Relaxed structures: Ta3Nb3Sb2

In Ta3Nb3Sb2, every Nb atom was replaced by V, Mn or Zr. Each began in the structure of Ta3Nb3Sb2, and the atoms and the lattice relaxed within its symmetry.

Ta3Zr3Sb2 (Pmm2), held on the lattice of Ta3Nb3Sb2, relaxed in PBE:
{"group": "Pmm2", "cell": {"a": 5.281, "b": 5.31, "c": 5.297}, "sites": [["Sb", "1a", 0, 0, 0.9992], ["Sb", "1d", 0.5, 0.5, 0.5021], ["Ta", "1b", 0, 0.5, 0.2426], ["Ta", "2h", 0.5, 0.2531, 0.0047], ["Zr", "1b", 0, 0.5, 0.7529], ["Zr", "2e", 0.2526, 0, 0.4969]]}
